Relaxed structures: Na2ScAgF6

In Na2ScAgF6, one F atom in 24 (4-fold site) was replaced by H, O or Cl. All runs used one cell of 40 atoms, in which the atoms and the lattice relaxed.

Na2ScAgF6 (R3), relaxed in HSE06:
{"group": "R3", "cell": {"a": 5.761, "c": 15.318}, "sites": [["Ag", "3a", 0, 0, 0.7875], ["F", "9b", 0.0424, 0.3533, 0.9052], ["F", "9b", 0.0684, 0.679, 0.0559], ["Na", "3a", 0, 0, 0.5111], ["Na", "3a", 0, 0, 0.9995], ["Sc", "3a", 0, 0, 0.3039]]}

Na2ScAgF6 (R3), relaxed in PBEsol:
{"group": "R3", "cell": {"a": 5.73, "c": 15.057}, "sites": [["Ag", "3a", 0, 0, 0.7883], ["F", "9b", 0.0442, 0.3497, 0.9039], ["F", "9b", 0.0649, 0.6738, 0.0566], ["Na", "3a", 0, 0, 0.0009], ["Na", "3a", 0, 0, 0.5119], ["Sc", "3a", 0, 0, 0.303]]}

Na2ScAgF6 (R3), relaxed in r2SCANh:
{"group": "R3", "cell": {"a": 5.707, "c": 15.009}, "sites": [["Ag", "3a", 0, 0, 0.2133], ["F", "9b", 0.0154, 0.3725, 0.4288], ["F", "9b", 0.016, 0.7362, 0.6092], ["Na", "3a", 0, 0, 0.0013], ["Na", "3a", 0, 0, 0.4891], ["Sc", "3a", 0, 0, 0.6968]]}

H substituting for F (4-fold site) in Na2ScAgF6 (R3), 1 in 24, relaxed in HSE06:
40
Lattice="-0.0158 -6.6445 -5.1346 -5.7929 3.3227 -5.1532 5.7279 3.3035 -5.0916" pbc="T T T"
Na -2.954 -1.682 -12.688
Na 2.84 -1.626 -12.648
Na -0.038 3.249 -12.622
F -0.849 -1.594 -11.7
F 1.691 0.052 -11.658
F -1.047 1.385 -11.63
Sc -0.019 -0.063 -10.714
Na -0.063 6.616 -10.241
F 3.657 -3.668 -9.374
F -2.166 -3.609 -9.413
F -5.037 -1.42 -9.409
F 0.628 -1.431 -9.371
F 0.724 1.243 -9.358
F -2.206 3.599 -9.408
F 4.149 0.014 -9.342
H -1.663 0.065 -9.307
F 1.23 5.022 -9.347
Ag -2.672 -1.294 -9.053
Ag 2.804 -1.677 -8.387
Ag -0.053 3.284 -8.383
Na -0.024 -0.033 -7.438
F -0.79 -4.895 -6.568
F 1.723 -3.221 -6.577
F 2.085 0.094 -6.568
F 4.598 1.747 -6.55
F -1.192 1.769 -6.569
F -3.9 3.115 -6.59
F 1.881 3.111 -6.555
F -0.935 -1.874 -6.513
F -3.746 0.112 -6.529
Sc -0.013 -3.345 -5.552
Sc -2.947 1.662 -5.576
Sc 2.852 1.663 -5.564
Na -2.897 -1.662 -5.246
Na 2.829 -1.626 -5.152
Na -0.06 3.268 -5.114
F -2.179 0.296 -4.272
F 1.281 1.689 -4.262
F 0.831 -2.035 -4.234
Ag -0.042 -0.041 -3.253

H substituting for F (4-fold site) in Na2ScAgF6 (R3), 1 in 24, relaxed in PBEsol:
40
Lattice="-0.0213 -6.6006 -5.0519 -5.7527 3.2979 -5.073 5.6977 3.2908 -5.0153" pbc="T T T"
Na -2.932 -1.669 -12.482
Na 2.825 -1.614 -12.444
Na -0.031 3.221 -12.418
F -0.825 -1.604 -11.533
F 1.691 0.065 -11.477
F -1.057 1.362 -11.461
Sc -0.012 -0.068 -10.551
Na -0.059 6.575 -10.069
F -2.217 -3.531 -9.269
F -4.942 -1.42 -9.268
F -2.158 3.594 -9.258
F 3.61 -3.613 -9.226
F 0.632 -1.42 -9.195
F 4.137 -0.02 -9.18
F 0.708 1.245 -9.193
F 1.218 4.965 -9.194
H -1.656 0.111 -9.098
Ag -2.606 -1.256 -8.986
Ag 2.782 -1.655 -8.237
Ag -0.05 3.258 -8.236
Na -0.028 -0.036 -7.298
F -0.765 -4.883 -6.488
F 1.72 -3.162 -6.506
F 2.094 0.084 -6.49
F -1.183 1.788 -6.482
F 4.576 1.766 -6.476
F -3.91 3.08 -6.524
F 1.841 3.092 -6.479
F -0.953 -1.88 -6.419
F -3.708 0.086 -6.435
Sc -0.003 -3.33 -5.476
Sc -2.939 1.65 -5.509
Sc 2.836 1.663 -5.496
Na -2.874 -1.657 -5.132
Na 2.809 -1.604 -5.05
Na -0.072 3.245 -5.007
F 0.809 -2.012 -4.153
F -2.13 0.32 -4.196
F 1.269 1.656 -4.192
Ag -0.032 -0.042 -3.192

H substituting for F (4-fold site) in Na2ScAgF6 (R3), 1 in 24, relaxed in r2SCAN:
40
Lattice="-0.0207 -6.591 -5.017 -5.7413 3.2885 -5.0312 5.6946 3.2855 -4.9807" pbc="T T T"
Na -2.919 -1.671 -12.381
Na 2.821 -1.617 -12.361
Na -0.035 3.225 -12.333
F -0.828 -1.61 -11.455
F 1.702 0.082 -11.431
F -1.053 1.388 -11.387
Sc -0.009 -0.061 -10.488
Na -0.043 6.562 -10.012
F -2.161 -3.565 -9.181
F -4.981 -1.427 -9.169
F -2.188 3.553 -9.163
F 3.657 -3.638 -9.132
F 0.631 -1.424 -9.135
F 4.126 0.036 -9.105
H -1.641 0.079 -9.069
F 0.753 1.233 -9.128
F 1.23 4.983 -9.121
Ag -2.642 -1.267 -8.804
Ag 2.795 -1.658 -8.204
Ag -0.042 3.252 -8.198
Na -0.011 -0.037 -7.27
F 1.725 -3.176 -6.454
F -3.889 3.09 -6.468
F -0.793 -4.889 -6.431
F -0.96 -1.864 -6.401
F -3.703 0.075 -6.41
F 2.074 0.08 -6.435
F 4.593 1.745 -6.416
F -1.149 1.757 -6.426
F 1.854 3.111 -6.417
Sc -2.92 1.642 -5.465
Sc -0.013 -3.322 -5.441
Sc 2.839 1.657 -5.445
Na -2.876 -1.657 -5.112
Na 2.807 -1.616 -5.035
Na -0.062 3.249 -4.991
F 0.831 -2.017 -4.121
F -2.165 0.28 -4.149
F 1.277 1.703 -4.132
Ag -0.031 -0.032 -3.194

H substituting for F (4-fold site) in Na2ScAgF6 (R3), 1 in 24, relaxed in r2SCANh:
40
Lattice="-0.0199 -6.5789 -5.0158 -5.7331 3.2851 -5.0325 5.6829 3.2791 -4.9799" pbc="T T T"
Na -2.917 -1.665 -12.383
Na 2.813 -1.613 -12.361
Na -0.038 3.224 -12.336
F -0.832 -1.604 -11.452
F 1.695 0.083 -11.431
F -1.053 1.391 -11.386
Sc -0.014 -0.058 -10.487
Na -0.045 6.553 -10.012
F -2.147 -3.567 -9.179
F -4.984 -1.418 -9.168
F -2.191 3.548 -9.165
F 3.652 -3.635 -9.131
F 0.629 -1.419 -9.14
F 4.114 0.043 -9.109
H -1.641 0.073 -9.079
F 0.751 1.233 -9.132
F 1.226 4.978 -9.124
Ag -2.645 -1.273 -8.781
Ag 2.791 -1.656 -8.2
Ag -0.045 3.25 -8.195
Na -0.009 -0.034 -7.275
F -3.879 3.09 -6.462
F -0.794 -4.878 -6.427
F 1.722 -3.175 -6.447
F -0.957 -1.857 -6.402
F -3.696 0.079 -6.414
F 2.069 0.08 -6.433
F 4.585 1.739 -6.411
F -1.146 1.753 -6.425
F 1.854 3.106 -6.414
Sc -2.914 1.641 -5.464
Sc -0.016 -3.314 -5.439
Sc 2.834 1.654 -5.443
Na -2.874 -1.652 -5.116
Na 2.801 -1.614 -5.036
Na -0.06 3.245 -4.994
F -2.167 0.277 -4.153
F 0.829 -2.012 -4.124
F 1.275 1.703 -4.134
Ag -0.033 -0.03 -3.19

O substituting for F (4-fold site) in Na2ScAgF6 (R3), 1 in 24, spin-polarized, relaxed in HSE06:
40
Lattice="-0.0101 -6.6779 -5.1275 -5.8134 3.3439 -5.1459 5.6678 3.2715 -5.0273" pbc="T T T"
Na -2.993 -1.698 -12.625
Na -0.129 3.27 -12.553
Na 2.736 -1.698 -12.526
F -0.885 -1.621 -11.684
F 1.624 0.202 -11.746
F -1.102 1.41 -11.651
Sc -0.125 -0.061 -10.676
Na -5.811 -3.329 -10.266
Na -2.987 1.611 -10.236
Na 2.741 1.617 -10.157
F 0.77 -1.448 -9.49
F -2.132 -3.636 -9.376
F -5.076 -1.382 -9.4
F -2.289 3.559 -9.357
F 3.631 -3.763 -9.321
O -1.701 -0.106 -9.292
F 4.067 0.005 -9.277
F 0.658 1.263 -9.337
F 1.175 5.027 -9.265
Ag -2.867 -1.608 -8.441
Ag 2.81 -1.753 -8.311
Ag -0.137 3.285 -8.348
Na -0.052 -0.039 -7.473
F 1.683 -3.251 -6.572
F -1.006 -1.91 -6.564
F -3.913 3.123 -6.556
F -0.83 -4.915 -6.54
F -3.725 0.122 -6.542
F 2.032 0.054 -6.527
F 4.56 1.714 -6.493
F -1.194 1.775 -6.54
F 1.849 3.053 -6.529
Sc -0.045 -3.354 -5.552
Sc -2.943 1.679 -5.555
Sc 2.805 1.606 -5.516
Na -0.045 3.296 -5.113
F 0.782 -2.027 -4.248
F -2.205 0.305 -4.25
F 1.239 1.686 -4.213
Ag -0.061 -0.035 -3.237

O substituting for F (4-fold site) in Na2ScAgF6 (R3), 1 in 24, spin-polarized, relaxed in PBEsol:
40
Lattice="-0.0083 -6.6646 -5.031 -5.7992 3.3464 -5.0588 5.5759 3.2268 -4.8843" pbc="T T T"
Na -0.219 -0.075 -14.923
Na -3.006 -1.697 -12.34
Na 2.61 -1.72 -12.191
Na -0.202 3.232 -12.248
F 1.552 0.311 -11.617
F -0.849 -1.676 -11.549
F -1.21 1.378 -11.429
Sc -0.25 -0.105 -10.451
Na -2.989 1.55 -9.935
Na 2.65 1.589 -9.861
F 0.86 -1.438 -9.403
F -2.155 -3.588 -9.179
F -5.025 -1.344 -9.219
F 3.532 -3.774 -9.106
O -1.74 -0.264 -9.14
F 0.571 1.253 -9.149
F -2.328 3.533 -9.135
F 3.97 -0.033 -9.024
F 1.087 4.978 -9.026
Ag -2.882 -1.622 -8.19
Ag -0.189 3.236 -8.182
Ag 2.759 -1.78 -8.089
Na -0.106 -0.028 -7.322
F 1.649 -3.228 -6.462
F -1.058 -1.921 -6.467
F -3.673 0.115 -6.457
F -0.845 -4.915 -6.403
F 1.98 -0.003 -6.383
F -1.199 1.79 -6.414
F 1.768 2.967 -6.421
F -3.941 3.105 -6.444
F 4.498 1.69 -6.338
Sc -2.945 1.688 -5.45
Sc -0.064 -3.342 -5.448
Sc 2.733 1.555 -5.386
Na -0.06 3.292 -4.987
F 0.732 -2.005 -4.144
F -2.201 0.333 -4.141
F 1.175 1.65 -4.083
Ag -0.09 -0.037 -3.138

O substituting for F (4-fold site) in Na2ScAgF6 (R3), 1 in 24, spin-polarized, relaxed in r2SCAN:
40
Lattice="-0.0042 -6.6344 -5.0059 -5.7789 3.3395 -5.0398 5.5924 3.2363 -4.8965" pbc="T T T"
Na -2.977 -1.669 -12.316
Na 2.649 -1.686 -12.204
Na -0.168 3.255 -12.247
F -0.846 -1.659 -11.498
F 1.589 0.276 -11.547
F -1.155 1.425 -11.388
Sc -0.202 -0.08 -10.43
Na -5.768 -3.281 -10.031
Na -2.973 1.586 -9.964
Na 2.681 1.608 -9.877
F 0.797 -1.441 -9.299
F -5.027 -1.348 -9.171
F 3.595 -3.751 -9.068
F -2.111 -3.569 -9.146
O -1.732 -0.175 -9.102
F 0.638 1.248 -9.109
F -2.331 3.531 -9.099
F 4.003 0.03 -9.004
F 1.125 5.019 -9.023
Ag -2.863 -1.595 -8.179
Ag -0.161 3.248 -8.202
Ag 2.787 -1.751 -8.102
Na -0.073 -0.031 -7.319
F -0.854 -4.9 -6.378
F 1.67 -3.22 -6.436
F -1.048 -1.888 -6.444
F 1.985 0.008 -6.368
F -3.678 0.103 -6.432
F -1.165 1.768 -6.396
F 1.796 3.007 -6.411
F -3.917 3.121 -6.434
F 4.528 1.691 -6.328
Sc -0.054 -3.322 -5.43
Sc 2.754 1.577 -5.382
Sc -2.926 1.687 -5.445
Na -0.051 3.285 -5.017
F 0.772 -2.002 -4.122
F -2.212 0.323 -4.12
F 1.199 1.704 -4.072
Ag -0.073 -0.023 -3.159

O substituting for F (4-fold site) in Na2ScAgF6 (R3), 1 in 24, spin-polarized, relaxed in r2SCANh:
40
Lattice="-0.0051 -6.62 -5.0119 -5.7621 3.325 -5.0374 5.5945 3.234 -4.9074" pbc="T T T"
Na -2.964 -1.674 -12.334
Na -0.15 3.244 -12.268
Na 2.666 -1.681 -12.232
F -0.854 -1.652 -11.48
F 1.598 0.247 -11.533
F -1.132 1.419 -11.397
Sc -0.174 -0.077 -10.438
Na -5.75 -3.284 -10.043
Na -2.962 1.589 -9.988
Na 2.691 1.602 -9.901
F 0.776 -1.443 -9.279
F -2.104 -3.573 -9.157
F -5.015 -1.358 -9.179
F 3.605 -3.741 -9.084
O -1.715 -0.139 -9.091
F 0.654 1.246 -9.117
F -2.308 3.521 -9.11
F 4.012 0.029 -9.025
F 1.141 5.003 -9.038
Ag -2.845 -1.59 -8.202
Ag -0.149 3.244 -8.194
Ag 2.788 -1.746 -8.119
Na -0.062 -0.034 -7.323
F -0.848 -4.891 -6.389
F 1.674 -3.217 -6.443
F -1.04 -1.886 -6.448
F 1.992 0.017 -6.377
F -3.672 0.096 -6.43
F -1.155 1.759 -6.395
F 1.804 3.016 -6.408
F -3.901 3.109 -6.437
F 4.53 1.689 -6.34
Sc -0.05 -3.319 -5.438
Sc 2.762 1.581 -5.391
Sc -2.915 1.674 -5.448
Na -0.048 3.273 -5.015
F 0.777 -2.001 -4.135
F -2.202 0.311 -4.128
F 1.211 1.702 -4.082
Ag -0.065 -0.025 -3.165

Cl substituting for F (4-fold site) in Na2ScAgF6 (R3), 1 in 24, relaxed in HSE06:
40
Lattice="-0.0145 -6.6726 -5.1042 -5.9125 3.4579 -5.2819 5.705 3.3547 -5.1125" pbc="T T T"
Na -3.044 -1.533 -12.754
Na -0.181 3.497 -12.789
Na 2.795 -1.671 -12.695
F -0.89 -1.462 -11.819
F 1.655 0.152 -11.796
F -1.063 1.534 -11.822
Sc -0.092 0.092 -10.837
F -5.309 -1.246 -9.552
F -2.331 3.804 -9.614
F 0.615 -1.28 -9.508
F 0.7 1.404 -9.505
F -2.104 -3.701 -9.39
F 3.676 -3.631 -9.367
F 4.044 0.109 -9.427
F 1.167 5.214 -9.419
Cl -2.064 0.187 -9.21
Ag -3.21 -1.843 -8.474
Ag 2.771 -1.635 -8.523
Ag -0.192 3.407 -8.548
Na -0.023 0.04 -7.465
F 1.647 -3.161 -6.655
F 2.079 0.226 -6.666
F -0.808 -4.901 -6.616
F -1.001 -1.851 -6.575
F -1.21 1.867 -6.601
F 4.587 1.864 -6.605
F -3.893 3.238 -6.625
F 1.864 3.207 -6.578
F -3.893 0.202 -6.53
Sc -0.071 -3.32 -5.599
Sc -2.981 1.734 -5.642
Sc 2.844 1.763 -5.597
Na 2.709 -1.481 -5.352
Na -5.859 3.436 -5.313
Na -2.926 -1.596 -5.217
Na -0.082 3.397 -5.193
F 0.737 -1.951 -4.315
F -2.239 0.325 -4.344
F 1.274 1.772 -4.301
Ag -0.067 0.056 -3.32

Cl substituting for F (4-fold site) in Na2ScAgF6 (R3), 1 in 24, relaxed in PBEsol:
40
Lattice="-0.0207 -6.6472 -5.0129 -5.8643 3.4381 -5.1859 5.655 3.3407 -5.0118" pbc="T T T"
Na -3.03 -1.538 -12.508
Na -0.199 3.474 -12.54
Na 2.769 -1.675 -12.447
F -0.876 -1.483 -11.616
F 1.643 0.165 -11.595
F -1.1 1.51 -11.63
Sc -0.107 0.088 -10.65
Na -0.108 -3.259 -10.091
F -5.245 -1.241 -9.367
F -2.282 3.793 -9.432
F 0.618 -1.265 -9.315
F 0.655 1.407 -9.313
F -2.115 -3.685 -9.21
F 3.62 -3.606 -9.174
F 3.999 0.085 -9.229
F 1.146 5.157 -9.219
Cl -2.074 0.148 -9.045
Ag -0.186 3.387 -8.361
Ag -3.168 -1.832 -8.295
Ag 2.742 -1.633 -8.346
Na -0.025 0.041 -7.319
F 1.638 -3.116 -6.564
F 2.085 0.221 -6.575
F -0.783 -4.901 -6.514
F -1.023 -1.858 -6.474
F -1.202 1.891 -6.521
F 4.554 1.892 -6.503
F -3.896 3.204 -6.533
F 1.811 3.183 -6.476
F -3.864 0.169 -6.41
Sc -2.963 1.717 -5.557
Sc -0.071 -3.309 -5.509
Sc 2.818 1.76 -5.504
Na 2.689 -1.462 -5.242
Na -5.808 3.419 -5.188
Na -2.91 -1.592 -5.094
F -2.178 0.328 -4.269
F 0.719 -1.935 -4.224
F 1.253 1.738 -4.207
Ag -0.048 0.046 -3.235

Cl substituting for F (4-fold site) in Na2ScAgF6 (R3), 1 in 24, relaxed in r2SCAN:
40
Lattice="-0.0132 -6.6218 -4.9855 -5.8305 3.4329 -5.1594 5.6591 3.348 -5.0196" pbc="T T T"
Na -2.986 -1.513 -12.479
Na -0.166 3.495 -12.527
Na 2.792 -1.641 -12.422
F -0.853 -1.482 -11.578
F -1.051 1.538 -11.605
F 1.689 0.141 -11.502
Sc -0.09 0.096 -10.6
F -2.265 3.776 -9.407
F 0.604 -1.267 -9.25
F -5.215 -1.223 -9.319
F 0.696 1.401 -9.258
F -2.041 -3.677 -9.155
F 4.034 0.153 -9.189
F 1.189 5.226 -9.195
F 3.686 -3.596 -9.135
Cl -2.075 0.183 -9.014
Ag 2.771 -1.608 -8.362
Ag -0.141 3.409 -8.352
Ag -3.167 -1.856 -8.237
Na -0.011 0.042 -7.311
F 1.641 -3.103 -6.567
F 2.088 0.242 -6.582
F -0.799 -4.889 -6.468
F -1.037 -1.827 -6.456
F -1.152 1.861 -6.476
F 4.584 1.895 -6.5
F -3.85 3.22 -6.514
F 1.833 3.218 -6.463
F -3.865 0.162 -6.366
Sc -0.063 -3.279 -5.494
Sc -2.93 1.716 -5.531
Sc 2.84 1.774 -5.504
Na 2.699 -1.447 -5.284
Na -5.766 3.428 -5.192
Na -2.908 -1.59 -5.066
Na -0.061 3.386 -5.086
F 0.758 -1.909 -4.229
F -2.197 0.312 -4.223
F 1.281 1.787 -4.193
Ag -0.03 0.07 -3.242

Cl substituting for F (4-fold site) in Na2ScAgF6 (R3), 1 in 24, relaxed in r2SCANh:
40
Lattice="-0.0125 -6.6086 -4.9884 -5.8188 3.4253 -5.1606 5.6505 3.3414 -5.0233" pbc="T T T"
Na -2.978 -1.51 -12.489
Na -0.162 3.487 -12.537
Na 2.788 -1.637 -12.432
F -0.854 -1.477 -11.578
F -1.045 1.535 -11.608
F 1.686 0.139 -11.507
Sc -0.088 0.095 -10.602
F -2.261 3.768 -9.413
F 0.604 -1.266 -9.258
F -5.205 -1.223 -9.324
F 0.703 1.397 -9.267
F -2.034 -3.672 -9.162
F 4.031 0.155 -9.198
F 1.19 5.217 -9.204
F 3.682 -3.589 -9.145
Cl -2.066 0.192 -9.012
Ag 2.768 -1.604 -8.363
Ag -0.14 3.399 -8.356
Ag -3.16 -1.854 -8.244
Na -0.007 0.041 -7.315
F 1.642 -3.102 -6.564
F 2.083 0.241 -6.582
F -0.799 -4.879 -6.468
F -1.031 -1.824 -6.46
F -1.147 1.852 -6.472
F 4.578 1.888 -6.501
F -3.838 3.215 -6.514
F 1.833 3.214 -6.464
F -3.857 0.162 -6.37
Sc -0.062 -3.273 -5.495
Sc -2.923 1.711 -5.531
Sc 2.837 1.77 -5.506
Na 2.694 -1.444 -5.288
Na -5.755 3.42 -5.197
Na -2.901 -1.588 -5.074
Na -0.06 3.379 -5.092
F 0.758 -1.905 -4.235
F -2.198 0.31 -4.225
F 1.282 1.785 -4.198
Ag -0.031 0.071 -3.243
